Computed properties of RuScAl2O6 (R3)

This crystal was modelled from BiFeAl2O6 (R3; itself made from BiAlO3 by substitution) by replacing Fe by Sc, then replacing Bi by Ru.

The DFT code relaxed the cell in PBEsol, with the DFT code's soft PAW datasets, plane waves to 420 eV, Gaussian smearing of 0.1 eV. A copy was also relaxed with the machine-learned potential SevenNet-0.

Computing times, on virtual CPUs of a shared Intel Xeon (Granite Rapids) server
Method | k-points | One run
PBEsol | 8×8×8 | 1.8 min on 2 CPUs
HSEsol | 4×4×4 | 3.7 min on 2 CPUs
SevenNet-0 | n/a | under 1 s on 1 CPU
One run is the wall time to compute the 10-atom cell from scratch, at fixed geometry with those k-points, plus any analysis of its bands, orbitals and charges, which differs between methods.

The density of states is a broadened average over interpolated bands, and can be 20% or more from the value at the Fermi level itself. PBEsol often misses the gap of magnetic compounds like this one. Bulk RuScAl2O6 was computed with parallel spins. At its relaxed geometry under PBEsol, the lower of two antiparallel starts ends about 35 meV per magnetic atom higher, and no other order was tried.

Property | Method and value
Formation energy (eV/atom) | PBEsol gives −2.523, SevenNet-0 gives −2.524
Spin moment per atom (μB) | PBEsol gives 0.10
Volume per atom (Å³) | PBEsol gives 9.74, SevenNet-0 gives 9.91
Bulk modulus (GPa) | SevenNet-0 gives 176
Density of states at E_F (states/eV per atom) | PBEsol gives 0.55

It has no band gap in PBEsol, and the states at the Fermi level are mainly Ru d.

At 0 K, SevenNet-0 finds no imaginary vibration in a supercell of 80 atoms.

The crystal is trigonal (R3). Its primitive cell in extended XYZ format, in Å:
10
Lattice="0 2.9 -4.4579 2.5114 -1.45 -4.4579 -2.5114 -1.45 -4.4579" pbc="T T T"
O 1.013 1.637 -7.296
O -0.881 1.235 -5.062
O 0.911 -1.695 -7.296
O -0.629 -1.381 -5.062
O 1.511 0.146 -5.062
O -1.924 0.058 -7.296
Al 0 0 -3.816
Al 0 0 -10.372
Sc 0 0 -6.616
Ru 0 0 -13.094